Relaxed structures: Hf2Au

In strained Hf2Au, one Hf atom in 18 was replaced by Ti, V or Zr. All runs used one cell of 27 atoms, in which the atoms and the lattice normal to the strained plane relaxed.

Ti substituting for Hf in Hf2Au (I4/mmm), under -0.75% of biaxial strain in the (001) plane, 1 in 18, relaxed in PBEsol:
{"group": "I4mm", "cell": {"a": 9.555, "c": 11.6}, "sites": [["Au", "2a", 0, 0, 0.3321], ["Au", "8c", 0.1617, 0.1617, 0.8306], ["Au", "8d", 0, 0.335, 0.3338], ["Hf", "2a", 0, 0, 0.998], ["Hf", "8c", 0.1664, 0.1664, 0.4957], ["Hf", "8c", 0.1674, 0.1674, 0.1733], ["Hf", "8d", 0, 0.3316, 0.6717], ["Hf", "8d", 0, 0.3326, 0.9963], ["Ti", "2a", 0, 0, 0.6643]]}

V substituting for Hf in Hf2Au (I4/mmm), under -0.75% of biaxial strain in the (001) plane, 1 in 18, relaxed in PBEsol:
{"group": "I4mm", "cell": {"a": 9.555, "c": 11.55}, "sites": [["Au", "2a", 0, 0, 0.3233], ["Au", "8c", 0.1593, 0.1593, 0.8341], ["Au", "8d", 0, 0.3371, 0.3318], ["Hf", "2a", 0, 0, 0.0015], ["Hf", "8c", 0.1647, 0.1647, 0.4945], ["Hf", "8c", 0.1693, 0.1693, 0.1739], ["Hf", "8d", 0, 0.3281, 0.6727], ["Hf", "8d", 0, 0.3341, 0.9977], ["V", "2a", 0, 0, 0.6564]]}

Zr substituting for Hf in Hf2Au (I4/mmm), under -0.75% of biaxial strain in the (001) plane, 1 in 18, relaxed in PBEsol:
{"group": "I4mm", "cell": {"a": 9.555, "c": 11.685}, "sites": [["Au", "2a", 0, 0, 0.3341], ["Au", "8c", 0.1686, 0.1686, 0.835], ["Au", "8d", 0, 0.3324, 0.3327], ["Hf", "2a", 0, 0, 0.9943], ["Hf", "8c", 0.1666, 0.1666, 0.1704], ["Hf", "8c", 0.1666, 0.1666, 0.4953], ["Hf", "8d", 0, 0.3337, 0.6714], ["Hf", "8d", 0, 0.3339, 0.995], ["Zr", "2a", 0, 0, 0.6729]]}
